Relaxed structures: ZrTiGe2S8

In ZrTiGe2S8, every Ti atom was replaced by Si, Nb or Hf. Each began in the structure of ZrTiGe2S8, and the atoms and the lattice relaxed within its symmetry.

ZrHfGe2S8 (Immm), held on the lattice of ZrTiGe2S8, relaxed in PBE (VASP):
{"group": "Immm", "cell": {"a": 7.115, "b": 8.3, "c": 8.477}, "sites": [["Ge", "4e", 0.2494, 0.5, 0.5], ["Hf", "2d", 0, 0.5, 0], ["S", "4g", 0, 0.1894, 0], ["S", "4h", 0, 0.3114, 0.5], ["S", "8m", 0.2484, 0.5, 0.2041], ["Zr", "2c", 0, 0, 0.5]]}
